Relaxed structures: HfSnSSe3

In HfSnSSe3, one S atom in 4 was replaced by N or As. All runs used one cell of 24 atoms, in which the atoms and the lattice relaxed.

N substituting for S in HfSnSSe3 (P3m1), 1 in 4, spin-polarized, relaxed in PBE+D3(BJ) (VASP):
{"group": "P3m1", "cell": {"a": 7.385, "c": 11.87}, "sites": [["Hf", "1c", "2/3", "1/3", 0.5054], ["Hf", "3d", 0.1666, 0.3332, 0.5036], ["N", "1a", 0, 0, 0.9082], ["S", "3d", 0.5034, 0.0068, 0.8652], ["Se", "1a", 0, 0, 0.3687], ["Se", "1b", "1/3", "2/3", 0.1144], ["Se", "1b", "1/3", "2/3", 0.6375], ["Se", "3d", 0.3313, 0.1657, 0.6386], ["Se", "3d", 0.3358, 0.1679, 0.1314], ["Se", "3d", 0.5005, 0.001, 0.3696], ["Sn", "1c", "2/3", "1/3", 0.9941], ["Sn", "3d", 0.1563, 0.3126, 0.9822]]}

As substituting for S in HfSnSSe3 (P3m1), 1 in 4, spin-polarized, relaxed in PBE+D3(BJ) (VASP):
{"group": "P3m1", "cell": {"a": 7.485, "c": 11.943}, "sites": [["As", "1a", 0, 0, 0.8535], ["Hf", "1c", "2/3", "1/3", 0.5053], ["Hf", "3d", 0.1668, 0.3336, 0.5029], ["S", "3d", 0.5016, 0.0031, 0.8709], ["Se", "1a", 0, 0, 0.3712], ["Se", "1b", "1/3", "2/3", 0.1246], ["Se", "1b", "1/3", "2/3", 0.6347], ["Se", "3d", 0.3311, 0.1655, 0.6356], ["Se", "3d", 0.338, 0.169, 0.1324], ["Se", "3d", 0.501, 0.0021, 0.3722], ["Sn", "1c", "2/3", "1/3", 0.9935], ["Sn", "3d", 0.1645, 0.329, 0.9918]]}
